Relaxed structures: In3GaP3As

Biaxial strain was applied to In3GaP3As in the (001) plane. Positive strain is tensile. Indices refer to the conventional cell of the ordered crystal (Cm). The atoms and the rest of the lattice relaxed, so that the only stress is the imposed one.

In3GaP3As (Cm), relaxed in HSE06 (our DFT code):
{"group": "Cm", "cell": {"a": 13.693, "b": 4.128, "c": 7.166, "beta": 99.9}, "sites": [["As", "2a", 0.3104, 0, 0.4371], ["Ga", "2a", 0.499, 0.5, 0.9989], ["In", "2a", 0.0045, 0.5, 0.5014], ["In", "2a", 0.2448, 0.5, 0.2366], ["In", "2a", 0.2513, 0, 0.762], ["P", "2a", 0.0553, 0.5, 0.1684], ["P", "2a", 0.062, 0, 0.7049], ["P", "2a", 0.3226, 0.5, 0.9407]]}

In3GaP3As (Cm), relaxed in LDA (CP2K):
{"group": "Cm", "cell": {"a": 13.552, "b": 4.082, "c": 7.091, "beta": 99.89}, "sites": [["As", "2a", 0.3105, 0, 0.4372], ["Ga", "2a", 0.499, 0.5, 0.9993], ["In", "2a", 0.0048, 0.5, 0.5011], ["In", "2a", 0.2446, 0.5, 0.2359], ["In", "2a", 0.2511, 0, 0.7623], ["P", "2a", 0.055, 0.5, 0.1677], ["P", "2a", 0.0619, 0, 0.7058], ["P", "2a", 0.3231, 0.5, 0.9407]]}

In3GaP3As (Cm), -2.4% biaxial strain in the (001) plane, relaxed in HSE06 (our DFT code):
{"group": "Cm", "cell": {"a": 13.364, "b": 4.029, "c": 7.285, "beta": 98.7}, "sites": [["As", "2a", 0.3095, 0, 0.4388], ["Ga", "2a", 0.4998, 0.5, 0.9986], ["In", "2a", 0.0054, 0.5, 0.4999], ["In", "2a", 0.2457, 0.5, 0.236], ["In", "2a", 0.2517, 0, 0.7611], ["P", "2a", 0.0546, 0.5, 0.1688], ["P", "2a", 0.061, 0, 0.7052], ["P", "2a", 0.3222, 0.5, 0.9417]]}

In3GaP3As (Cm), -2.4% biaxial strain in the (001) plane, relaxed in PBEsol (our DFT code):
{"group": "Cm", "cell": {"a": 13.312, "b": 4.01, "c": 7.264, "beta": 98.65}, "sites": [["As", "2a", 0.3095, 0, 0.439], ["Ga", "2a", 0.5, 0.5, 0.9988], ["In", "2a", 0.0057, 0.5, 0.4997], ["In", "2a", 0.2455, 0.5, 0.2353], ["In", "2a", 0.2516, 0, 0.7613], ["P", "2a", 0.0543, 0.5, 0.1683], ["P", "2a", 0.0608, 0, 0.7059], ["P", "2a", 0.3227, 0.5, 0.9417]]}

In3GaP3As (Cm), -2.4% biaxial strain in the (001) plane, relaxed in r2SCAN (our DFT code):
{"group": "Cm", "cell": {"a": 13.366, "b": 4.026, "c": 7.29, "beta": 98.64}, "sites": [["As", "2a", 0.3093, 0, 0.4388], ["Ga", "2a", 0.4998, 0.5, 0.9985], ["In", "2a", 0.0054, 0.5, 0.4998], ["In", "2a", 0.2456, 0.5, 0.2356], ["In", "2a", 0.2518, 0, 0.7612], ["P", "2a", 0.0543, 0.5, 0.168], ["P", "2a", 0.061, 0, 0.7062], ["P", "2a", 0.3228, 0.5, 0.9419]]}

In3GaP3As (Cm), -2.4% biaxial strain in the (001) plane, relaxed in LDA (CP2K):
{"group": "Cm", "cell": {"a": 13.228, "b": 3.984, "c": 7.218, "beta": 98.64}, "sites": [["As", "2a", 0.3096, 0, 0.4388], ["Ga", "2a", 0.4999, 0.5, 0.9991], ["In", "2a", 0.0058, 0.5, 0.4998], ["In", "2a", 0.2455, 0.5, 0.2352], ["In", "2a", 0.2515, 0, 0.7611], ["P", "2a", 0.0542, 0.5, 0.1683], ["P", "2a", 0.0608, 0, 0.7062], ["P", "2a", 0.3226, 0.5, 0.9416]]}

In3GaP3As (Cm), -1.2% biaxial strain in the (001) plane, relaxed in HSE06 (our DFT code):
{"group": "Cm", "cell": {"a": 13.529, "b": 4.078, "c": 7.225, "beta": 99.29}, "sites": [["As", "2a", 0.31, 0, 0.4378], ["Ga", "2a", 0.4994, 0.5, 0.9989], ["In", "2a", 0.005, 0.5, 0.5007], ["In", "2a", 0.2453, 0.5, 0.2362], ["In", "2a", 0.2515, 0, 0.7615], ["P", "2a", 0.055, 0.5, 0.1686], ["P", "2a", 0.0615, 0, 0.7051], ["P", "2a", 0.3224, 0.5, 0.9411]]}

In3GaP3As (Cm), -1.2% biaxial strain in the (001) plane, relaxed in PBEsol (our DFT code):
{"group": "Cm", "cell": {"a": 13.475, "b": 4.06, "c": 7.199, "beta": 99.25}, "sites": [["As", "2a", 0.31, 0, 0.438], ["Ga", "2a", 0.4995, 0.5, 0.9991], ["In", "2a", 0.0052, 0.5, 0.5006], ["In", "2a", 0.245, 0.5, 0.2355], ["In", "2a", 0.2514, 0, 0.7618], ["P", "2a", 0.0546, 0.5, 0.1681], ["P", "2a", 0.0614, 0, 0.7059], ["P", "2a", 0.3229, 0.5, 0.9411]]}

In3GaP3As (Cm), -1.2% biaxial strain in the (001) plane, relaxed in r2SCAN (our DFT code):
{"group": "Cm", "cell": {"a": 13.53, "b": 4.075, "c": 7.228, "beta": 99.24}, "sites": [["As", "2a", 0.3098, 0, 0.4378], ["Ga", "2a", 0.4994, 0.5, 0.9988], ["In", "2a", 0.0049, 0.5, 0.5007], ["In", "2a", 0.2451, 0.5, 0.2358], ["In", "2a", 0.2516, 0, 0.7616], ["P", "2a", 0.0547, 0.5, 0.1679], ["P", "2a", 0.0615, 0, 0.7061], ["P", "2a", 0.323, 0.5, 0.9413]]}

In3GaP3As (Cm), -1.2% biaxial strain in the (001) plane, relaxed in LDA (CP2K):
{"group": "Cm", "cell": {"a": 13.39, "b": 4.033, "c": 7.153, "beta": 99.25}, "sites": [["As", "2a", 0.3101, 0, 0.438], ["Ga", "2a", 0.4994, 0.5, 0.9991], ["In", "2a", 0.0053, 0.5, 0.5004], ["In", "2a", 0.245, 0.5, 0.2356], ["In", "2a", 0.2513, 0, 0.7618], ["P", "2a", 0.0547, 0.5, 0.1679], ["P", "2a", 0.0614, 0, 0.706], ["P", "2a", 0.3229, 0.5, 0.9412]]}

In3GaP3As (Cm), +1.2% biaxial strain in the (001) plane, relaxed in HSE06 (our DFT code):
{"group": "Cm", "cell": {"a": 13.857, "b": 4.177, "c": 7.11, "beta": 100.54}, "sites": [["As", "2a", 0.1893, 0.5, 0.5635], ["Ga", "2a", 0.0013, 0, 0.0012], ["In", "2a", 0.2488, 0.5, 0.2374], ["In", "2a", 0.2555, 0, 0.763], ["In", "2a", 0.4959, 0, 0.4982], ["P", "2a", 0.1772, 0, 0.0596], ["P", "2a", 0.4376, 0.5, 0.2954], ["P", "2a", 0.4444, 0, 0.8318]]}

In3GaP3As (Cm), +1.2% biaxial strain in the (001) plane, relaxed in PBEsol (our DFT code):
{"group": "Cm", "cell": {"a": 13.803, "b": 4.158, "c": 7.077, "beta": 100.56}, "sites": [["As", "2a", 0.1892, 0.5, 0.5635], ["Ga", "2a", 0.0013, 0, 0.0008], ["In", "2a", 0.2489, 0.5, 0.2371], ["In", "2a", 0.2559, 0, 0.7637], ["In", "2a", 0.4956, 0, 0.4982], ["P", "2a", 0.1768, 0, 0.0595], ["P", "2a", 0.4376, 0.5, 0.2945], ["P", "2a", 0.4447, 0, 0.8326]]}

In3GaP3As (Cm), +1.2% biaxial strain in the (001) plane, relaxed in r2SCAN (our DFT code):
{"group": "Cm", "cell": {"a": 13.858, "b": 4.174, "c": 7.111, "beta": 100.52}, "sites": [["As", "2a", 0.1894, 0.5, 0.5636], ["Ga", "2a", 0.0013, 0, 0.0013], ["In", "2a", 0.2487, 0.5, 0.2373], ["In", "2a", 0.2557, 0, 0.7634], ["In", "2a", 0.496, 0, 0.4982], ["P", "2a", 0.1766, 0, 0.0594], ["P", "2a", 0.4376, 0.5, 0.2944], ["P", "2a", 0.4447, 0, 0.8325]]}

In3GaP3As (Cm), +1.2% biaxial strain in the (001) plane, relaxed in LDA (CP2K):
{"group": "Cm", "cell": {"a": 13.715, "b": 4.131, "c": 7.031, "beta": 100.55}, "sites": [["As", "2a", 0.1892, 0.5, 0.5635], ["Ga", "2a", 0.0014, 0, 0.0008], ["In", "2a", 0.249, 0.5, 0.2371], ["In", "2a", 0.2558, 0, 0.7637], ["In", "2a", 0.4956, 0, 0.4983], ["P", "2a", 0.1768, 0, 0.0595], ["P", "2a", 0.4377, 0.5, 0.2944], ["P", "2a", 0.4447, 0, 0.8327]]}

In3GaP3As (Cm), +2.4% biaxial strain in the (001) plane, relaxed in HSE06 (our DFT code):
{"group": "Cm", "cell": {"a": 14.022, "b": 4.227, "c": 7.055, "beta": 101.19}, "sites": [["As", "2a", 0.189, 0.5, 0.5641], ["Ga", "2a", 0.0016, 0, 0.0014], ["In", "2a", 0.2489, 0.5, 0.2368], ["In", "2a", 0.2558, 0, 0.7625], ["In", "2a", 0.4962, 0, 0.4978], ["P", "2a", 0.1771, 0, 0.0597], ["P", "2a", 0.4373, 0.5, 0.2957], ["P", "2a", 0.4441, 0, 0.8321]]}

In3GaP3As (Cm), +2.4% biaxial strain in the (001) plane, relaxed in PBEsol (our DFT code):
{"group": "Cm", "cell": {"a": 13.967, "b": 4.208, "c": 7.018, "beta": 101.26}, "sites": [["As", "2a", 0.1889, 0.5, 0.5642], ["Ga", "2a", 0.0016, 0, 0.0008], ["In", "2a", 0.249, 0.5, 0.2365], ["In", "2a", 0.2562, 0, 0.7634], ["In", "2a", 0.496, 0, 0.4977], ["P", "2a", 0.1766, 0, 0.0598], ["P", "2a", 0.4372, 0.5, 0.2946], ["P", "2a", 0.4444, 0, 0.8329]]}

In3GaP3As (Cm), +2.4% biaxial strain in the (001) plane, relaxed in r2SCAN (our DFT code):
{"group": "Cm", "cell": {"a": 14.023, "b": 4.224, "c": 7.055, "beta": 101.19}, "sites": [["As", "2a", 0.1891, 0.5, 0.5642], ["Ga", "2a", 0.0016, 0, 0.0014], ["In", "2a", 0.2488, 0.5, 0.2367], ["In", "2a", 0.256, 0, 0.7629], ["In", "2a", 0.4963, 0, 0.4978], ["P", "2a", 0.1765, 0, 0.0596], ["P", "2a", 0.4373, 0.5, 0.2946], ["P", "2a", 0.4444, 0, 0.8328]]}

In3GaP3As (Cm), +2.4% biaxial strain in the (001) plane, relaxed in LDA (CP2K):
{"group": "Cm", "cell": {"a": 13.878, "b": 4.18, "c": 6.973, "beta": 101.23}, "sites": [["As", "2a", 0.1888, 0.5, 0.5643], ["Ga", "2a", 0.0017, 0, 0.0007], ["In", "2a", 0.2491, 0.5, 0.2366], ["In", "2a", 0.2562, 0, 0.7634], ["In", "2a", 0.4959, 0, 0.4977], ["P", "2a", 0.1766, 0, 0.0599], ["P", "2a", 0.4373, 0.5, 0.2945], ["P", "2a", 0.4444, 0, 0.833]]}

In3GaP3As (Cm), +2.4% biaxial strain in the (001) plane, other dimensions held, relaxed in HSE06 (our DFT code):
{"group": "Cm", "cell": {"a": 14.021, "b": 4.227, "c": 7.171, "beta": 100.13}, "sites": [["As", "2a", 0.1893, 0.5, 0.564], ["Ga", "2a", 0.0015, 0, 0.0015], ["In", "2a", 0.2487, 0.5, 0.2372], ["In", "2a", 0.2554, 0, 0.7621], ["In", "2a", 0.4962, 0, 0.4977], ["P", "2a", 0.1775, 0, 0.0598], ["P", "2a", 0.4374, 0.5, 0.2959], ["P", "2a", 0.4441, 0, 0.8316]]}

In3GaP3As (Cm), +2.4% biaxial strain in the (001) plane, other dimensions held, relaxed in PBEsol (our DFT code):
{"group": "Cm", "cell": {"a": 13.966, "b": 4.208, "c": 7.142, "beta": 100.12}, "sites": [["As", "2a", 0.1892, 0.5, 0.5642], ["Ga", "2a", 0.0015, 0, 0.0011], ["In", "2a", 0.2488, 0.5, 0.237], ["In", "2a", 0.2558, 0, 0.763], ["In", "2a", 0.4959, 0, 0.4976], ["P", "2a", 0.177, 0, 0.0599], ["P", "2a", 0.4374, 0.5, 0.295], ["P", "2a", 0.4444, 0, 0.8323]]}

In3GaP3As (Cm), +2.4% biaxial strain in the (001) plane, other dimensions held, relaxed in r2SCAN (our DFT code):
{"group": "Cm", "cell": {"a": 14.023, "b": 4.224, "c": 7.174, "beta": 100.1}, "sites": [["As", "2a", 0.1894, 0.5, 0.5641], ["Ga", "2a", 0.0016, 0, 0.0016], ["In", "2a", 0.2486, 0.5, 0.2371], ["In", "2a", 0.2556, 0, 0.7626], ["In", "2a", 0.4963, 0, 0.4977], ["P", "2a", 0.1768, 0, 0.0597], ["P", "2a", 0.4374, 0.5, 0.2949], ["P", "2a", 0.4444, 0, 0.8323]]}

In3GaP3As (Cm), +2.4% biaxial strain in the (001) plane, other dimensions held, relaxed in LDA (CP2K):
{"group": "Cm", "cell": {"a": 13.878, "b": 4.18, "c": 7.096, "beta": 100.12}, "sites": [["As", "2a", 0.1891, 0.5, 0.5641], ["Ga", "2a", 0.0016, 0, 0.001], ["In", "2a", 0.2489, 0.5, 0.237], ["In", "2a", 0.2557, 0, 0.7629], ["In", "2a", 0.4959, 0, 0.4977], ["P", "2a", 0.177, 0, 0.06], ["P", "2a", 0.4375, 0.5, 0.2949], ["P", "2a", 0.4444, 0, 0.8324]]}
